Relaxed structures: Al4PAsBiSb

In Al4PAsBiSb, a fraction x of the P atoms was replaced by N. Every composition used one cell of 16 atoms with 2 of these sites, and the atoms and the lattice relaxed.

Al8PNAs2Bi2Sb2 (Pm), unstable to distortion according to a learned potential, relaxed in PBEsol (VASP) (doubtful: the cells may differ in a second way, such as a distortion that only some of them made, so their differences needn't come from the stated change):
{"group": "Pm", "cell": {"a": 7.281, "b": 4.214, "c": 13.331, "beta": 102.75}, "sites": [["Al", "1a", 0.0618, 0, 0.1502], ["Al", "1a", 0.2639, 0, 0.9439], ["Al", "1a", 0.5937, 0, 0.7024], ["Al", "1a", 0.7912, 0, 0.429], ["Al", "1b", 0.0323, 0.5, 0.6756], ["Al", "1b", 0.0391, 0.5, 0.9793], ["Al", "1b", 0.3004, 0.5, 0.4579], ["Al", "1b", 0.5124, 0.5, 0.1649], ["As", "1a", 0.5004, 0, 0.5077], ["As", "1b", 0.9703, 0.5, 0.4889], ["Bi", "1a", 0.2465, 0, 0.7404], ["Bi", "1a", 0.7364, 0, 0.219], ["N", "1a", 0.0554, 0, 0.0094], ["P", "1b", 0.3894, 0.5, 0.9873], ["Sb", "1b", 0.2258, 0.5, 0.2515], ["Sb", "1b", 0.7809, 0.5, 0.7927]]}

Al4NAsBiSb (Pm), relaxed in PBEsol (VASP) (doubtful: the cells may differ in a second way, such as a distortion that only some of them made, so their differences needn't come from the stated change):
{"group": "Pm", "cell": {"a": 7.386, "b": 4.074, "c": 13.194, "beta": 106.21}, "sites": [["Al", "1a", 0.0382, 0, 0.146], ["Al", "1a", 0.2953, 0, 0.9748], ["Al", "1a", 0.6092, 0, 0.6993], ["Al", "1a", 0.7837, 0, 0.4231], ["Al", "1b", 0.0483, 0.5, 0.9778], ["Al", "1b", 0.0738, 0.5, 0.6829], ["Al", "1b", 0.2994, 0.5, 0.456], ["Al", "1b", 0.4633, 0.5, 0.1391], ["As", "1a", 0.5034, 0, 0.5037], ["As", "1b", 0.979, 0.5, 0.4889], ["Bi", "1a", 0.3002, 0, 0.7669], ["Bi", "1a", 0.7045, 0, 0.2002], ["N", "1a", 0.0581, 0, 0.0085], ["N", "1b", 0.3121, 0.5, 0.9996], ["Sb", "1b", 0.2183, 0.5, 0.25], ["Sb", "1b", 0.8131, 0.5, 0.783]]}
